Relaxed structures: MgCdSSe

Biaxial strain was applied to MgCdSSe in the (0001) plane. Positive strain is tensile. Indices refer to the conventional cell of the ordered crystal (R3m). The atoms and the rest of the lattice relaxed, so that the only stress is the imposed one.

MgCdSSe (R3m), relaxed in r2SCAN (VASP):
{"group": "R3m", "cell": {"a": 4.165, "c": 20.518}, "sites": [["Cd", "3a", 0, 0, 0.4905], ["Mg", "3a", 0, 0, 0.9997], ["S", "3a", 0, 0, 0.3663], ["Se", "3a", 0, 0, 0.8744]]}

MgCdSSe (R3m), relaxed in PBEsol+D3 (GPAW):
{"group": "R3m", "cell": {"a": 4.109, "c": 20.145}, "sites": [["Cd", "3a", 0, 0, 0.4905], ["Mg", "3a", 0, 0, 0.0001], ["S", "3a", 0, 0, 0.3664], ["Se", "3a", 0, 0, 0.8737]]}

MgCdSSe (R3m), relaxed in HSE06 (VASP):
{"group": "R3m", "cell": {"a": 4.171, "c": 20.522}, "sites": [["Cd", "3a", 0, 0, 0.5093], ["Mg", "3a", 0, 0, 0.0004], ["S", "3a", 0, 0, 0.6336], ["Se", "3a", 0, 0, 0.1258]]}

MgCdSSe (R3m), -0.75% biaxial strain in the (0001) plane, relaxed in r2SCAN (VASP):
{"group": "R3m", "cell": {"a": 4.133, "c": 20.644}, "sites": [["Cd", "3a", 0, 0, 0.4899], ["Mg", "3a", 0, 0, 0.9993], ["S", "3a", 0, 0, 0.3667], ["Se", "3a", 0, 0, 0.8749]]}

MgCdSSe (R3m), -0.75% biaxial strain in the (0001) plane, relaxed in PBEsol (VASP):
{"group": "R3m", "cell": {"a": 4.122, "c": 20.488}, "sites": [["Cd", "3a", 0, 0, 0.51], ["Mg", "3a", 0, 0, 0.0003], ["S", "3a", 0, 0, 0.6331], ["Se", "3a", 0, 0, 0.1258]]}

MgCdSSe (R3m), -0.75% biaxial strain in the (0001) plane, relaxed in PBEsol+D3 (GPAW):
{"group": "R3m", "cell": {"a": 4.079, "c": 20.286}, "sites": [["Cd", "3a", 0, 0, 0.49], ["Mg", "3a", 0, 0, 0.9996], ["S", "3a", 0, 0, 0.367], ["Se", "3a", 0, 0, 0.8743]]}

MgCdSSe (R3m), -0.75% biaxial strain in the (0001) plane, relaxed in HSE06 (VASP):
{"group": "R3m", "cell": {"a": 4.14, "c": 20.642}, "sites": [["Cd", "3a", 0, 0, 0.5098], ["Mg", "3a", 0, 0, 0.0008], ["S", "3a", 0, 0, 0.6332], ["Se", "3a", 0, 0, 0.1254]]}

MgCdSSe (R3m), -1.5% biaxial strain in the (0001) plane, relaxed in r2SCAN (VASP):
{"group": "R3m", "cell": {"a": 4.102, "c": 20.77}, "sites": [["Cd", "3a", 0, 0, 0.4894], ["Mg", "3a", 0, 0, 0.9989], ["S", "3a", 0, 0, 0.3671], ["Se", "3a", 0, 0, 0.8754]]}

MgCdSSe (R3m), -1.5% biaxial strain in the (0001) plane, relaxed in PBEsol (VASP):
{"group": "R3m", "cell": {"a": 4.091, "c": 20.625}, "sites": [["Cd", "3a", 0, 0, 0.4895], ["Mg", "3a", 0, 0, 0.9992], ["S", "3a", 0, 0, 0.3674], ["Se", "3a", 0, 0, 0.8747]]}

MgCdSSe (R3m), -1.5% biaxial strain in the (0001) plane, relaxed in PBEsol+D3 (GPAW):
{"group": "R3m", "cell": {"a": 4.048, "c": 20.429}, "sites": [["Cd", "3a", 0, 0, 0.4894], ["Mg", "3a", 0, 0, 0.9991], ["S", "3a", 0, 0, 0.3675], ["Se", "3a", 0, 0, 0.8748]]}

MgCdSSe (R3m), -1.5% biaxial strain in the (0001) plane, relaxed in HSE06 (VASP):
{"group": "R3m", "cell": {"a": 4.108, "c": 20.766}, "sites": [["Cd", "3a", 0, 0, 0.4896], ["Mg", "3a", 0, 0, 0.9988], ["S", "3a", 0, 0, 0.3672], ["Se", "3a", 0, 0, 0.8751]]}

MgCdSSe (R3m), -2.25% biaxial strain in the (0001) plane, relaxed in r2SCAN (VASP):
{"group": "R3m", "cell": {"a": 4.071, "c": 20.898}, "sites": [["Cd", "3a", 0, 0, 0.4889], ["Mg", "3a", 0, 0, 0.9985], ["S", "3a", 0, 0, 0.3676], ["Se", "3a", 0, 0, 0.8759]]}

MgCdSSe (R3m), -2.25% biaxial strain in the (0001) plane, relaxed in PBEsol (VASP):
{"group": "R3m", "cell": {"a": 4.059, "c": 20.762}, "sites": [["Cd", "3a", 0, 0, 0.5111], ["Mg", "3a", 0, 0, 0.0012], ["S", "3a", 0, 0, 0.6321], ["Se", "3a", 0, 0, 0.1248]]}

MgCdSSe (R3m), -2.25% biaxial strain in the (0001) plane, relaxed in PBEsol+D3 (GPAW):
{"group": "R3m", "cell": {"a": 4.017, "c": 20.571}, "sites": [["Cd", "3a", 0, 0, 0.5112], ["Mg", "3a", 0, 0, 0.0014], ["S", "3a", 0, 0, 0.6319], ["Se", "3a", 0, 0, 0.1247]]}

MgCdSSe (R3m), -2.25% biaxial strain in the (0001) plane, relaxed in HSE06 (VASP):
{"group": "R3m", "cell": {"a": 4.077, "c": 20.89}, "sites": [["Cd", "3a", 0, 0, 0.5109], ["Mg", "3a", 0, 0, 0.0016], ["S", "3a", 0, 0, 0.6324], ["Se", "3a", 0, 0, 0.1244]]}

MgCdSSe (R3m), -2.25% biaxial strain in the (0001) plane, other dimensions held, relaxed in r2SCAN (VASP):
{"group": "R3m", "cell": {"a": 4.071, "c": 20.519}, "sites": [["Cd", "3a", 0, 0, 0.4893], ["Mg", "3a", 0, 0, 0.9992], ["S", "3a", 0, 0, 0.3667], ["Se", "3a", 0, 0, 0.8756]]}

MgCdSSe (R3m), -2.25% biaxial strain in the (0001) plane, other dimensions held, relaxed in PBEsol (VASP):
{"group": "R3m", "cell": {"a": 4.059, "c": 20.354}, "sites": [["Cd", "3a", 0, 0, 0.5106], ["Mg", "3a", 0, 0, 0.0004], ["S", "3a", 0, 0, 0.6331], ["Se", "3a", 0, 0, 0.1251]]}

MgCdSSe (R3m), -2.25% biaxial strain in the (0001) plane, other dimensions held, relaxed in PBEsol+D3 (GPAW):
{"group": "R3m", "cell": {"a": 4.017, "c": 20.145}, "sites": [["Cd", "3a", 0, 0, 0.5106], ["Mg", "3a", 0, 0, 0.0005], ["S", "3a", 0, 0, 0.633], ["Se", "3a", 0, 0, 0.125]]}

MgCdSSe (R3m), -2.25% biaxial strain in the (0001) plane, other dimensions held, relaxed in HSE06 (VASP):
{"group": "R3m", "cell": {"a": 4.077, "c": 20.522}, "sites": [["Cd", "3a", 0, 0, 0.5105], ["Mg", "3a", 0, 0, 0.0009], ["S", "3a", 0, 0, 0.6332], ["Se", "3a", 0, 0, 0.1247]]}
